Relaxed structures: HfZrNi2Al2

Biaxial strain was applied to HfZrNi2Al2 in the (001) plane. Positive strain is tensile. Indices refer to the conventional cell of the ordered crystal (Amm2). On the hexagonal axes of the simpler crystal in which Zr and Hf aren't told apart, (001) is of the type {11-20}. The atoms and the rest of the lattice relaxed, so that the only stress is the imposed one.

HfZrNi2Al2 (Amm2), -2% biaxial strain in the (001) plane, relaxed in PBEsol (VASP):
{"group": "Amm2", "cell": {"a": 6.723, "b": 11.591, "c": 6.945}, "sites": [["Al", "4c", 0.2523, 0, 0.7472], ["Al", "8f", 0.248, 0.1253, 0.125], ["Hf", "2b", 0.5, 0, 0.4062], ["Hf", "4d", 0, 0.2036, 0.7981], ["Ni", "2a", 0, 0, 0.9947], ["Ni", "2b", 0.5, 0, 0.0022], ["Ni", "8f", 0.2469, 0.1668, 0.5007], ["Zr", "2a", 0, 0, 0.4082], ["Zr", "4e", 0.5, 0.2053, 0.7977]]}

HfZrNi2Al2 (Amm2), -1% biaxial strain in the (001) plane, relaxed in PBEsol (VASP):
{"group": "Amm2", "cell": {"a": 6.792, "b": 11.71, "c": 6.886}, "sites": [["Al", "4c", 0.2524, 0, 0.7485], ["Al", "8f", 0.248, 0.1253, 0.1251], ["Hf", "2b", 0.5, 0, 0.4067], ["Hf", "4d", 0, 0.2036, 0.7972], ["Ni", "2a", 0, 0, 0.9955], ["Ni", "2b", 0.5, 0, 0.0034], ["Ni", "8f", 0.2467, 0.1667, 0.5002], ["Zr", "2a", 0, 0, 0.4091], ["Zr", "4e", 0.5, 0.2052, 0.7965]]}

HfZrNi2Al2 (Amm2), +1% biaxial strain in the (001) plane, relaxed in PBEsol (VASP):
{"group": "Amm2", "cell": {"a": 6.929, "b": 11.946, "c": 6.768}, "sites": [["Al", "4c", 0.2525, 0, 0.2491], ["Al", "8f", 0.2479, 0.1251, 0.8748], ["Hf", "2b", 0.5, 0, 0.5921], ["Hf", "4d", 0, 0.2035, 0.2051], ["Ni", "2a", 0, 0, 0.0039], ["Ni", "2b", 0.5, 0, 0.9953], ["Ni", "8f", 0.2462, 0.1668, 0.4998], ["Zr", "2a", 0, 0, 0.5887], ["Zr", "4e", 0.5, 0.2049, 0.2066]]}

HfZrNi2Al2 (Amm2), +2% biaxial strain in the (001) plane, relaxed in PBEsol (VASP):
{"group": "Amm2", "cell": {"a": 6.998, "b": 12.064, "c": 6.706}, "sites": [["Al", "4c", 0.2526, 0, 0.2481], ["Al", "8f", 0.2478, 0.125, 0.8748], ["Hf", "2b", 0.5, 0, 0.5915], ["Hf", "4d", 0, 0.2033, 0.2062], ["Ni", "2a", 0, 0, 0.004], ["Ni", "2b", 0.5, 0, 0.995], ["Ni", "8f", 0.2456, 0.1668, 0.4994], ["Zr", "2a", 0, 0, 0.5878], ["Zr", "4e", 0.5, 0.2048, 0.2081]]}

HfZrNi2Al2 (Amm2), +2% biaxial strain in the (001) plane, other dimensions held, relaxed in PBEsol (VASP):
{"group": "Amm2", "cell": {"a": 6.998, "b": 12.064, "c": 6.828}, "sites": [["Al", "4c", 0.2524, 0, 0.2489], ["Al", "8f", 0.2479, 0.125, 0.8749], ["Hf", "2b", 0.5, 0, 0.5921], ["Hf", "4d", 0, 0.2034, 0.2052], ["Ni", "2a", 0, 0, 0.0039], ["Ni", "2b", 0.5, 0, 0.9952], ["Ni", "8f", 0.2456, 0.1668, 0.4997], ["Zr", "2a", 0, 0, 0.5887], ["Zr", "4e", 0.5, 0.2049, 0.2069]]}
